Crystal record: PtHgSe2 (C2/m)

This crystal was built from PtZnSe2 (C2/m; itself made from AuSe by substitution) by replacing Zn by Hg.

Method
VASP relaxed the cell in PBE, with PBE PAW potentials (Se, Pt, Hg), a 450 eV cutoff, Gaussian smearing of 0.1 eV. That geometry also served for GLLB-SC (GPAW) and revPBE (GPAW). A copy was also relaxed with the machine-learned potential PET-MAD-S 1.6.

Computing times, on virtual CPUs of a shared server
Method | k-points | One run
PBE (VASP) | 11×11×6 | not given
revPBE (GPAW) | 11×11×6 | 4.6 min on 2 CPUs
GLLB-SC (GPAW) | 11×11×6 | 3.4 min on 2 CPUs
PET-MAD-S 1.6 | n/a | under 1 s on 1 CPU
One run is the wall time to compute the 4-atom cell from scratch, at fixed geometry with those k-points, plus any analysis of its bands, orbitals and charges, which differs between methods.

The cell's proportions changed by 54% as it relaxed. Spin-orbit coupling is left out of the properties listed below, though the crystal holds Hg and Pt.

Properties
Property | Method and value
Band gap (eV) | PBE gives 1.07, GLLB-SC gives 2.07, revPBE gives 1.19
Formation energy (eV/atom) | PBE gives −0.256, PET-MAD-S 1.6 gives −0.314
Volume per atom (Å³) | PBE gives 27.76, PET-MAD-S 1.6 gives 23.97
Harmonic-mean electron mass (m_e) | PBE gives 0.249

In PBE the valence edge is mainly Pt d and Se p.

Stability
At 0 K, PET-MAD-S 1.6 finds almost no stiffness against one strain.

Structure
The crystal is monoclinic (C2/m). Its primitive cell in extended XYZ format, in Å:
4
Lattice="4.8372 -1.8501 0.0651 4.8372 1.8501 0.0651 -1.7532 0 6.1806" pbc="T T T"
Hg 0 0 0
Se 7.837 0 1.894
Se 0.084 0 4.416
Pt 3.961 0 3.155

Pt has 4 Se at 2.47 Å.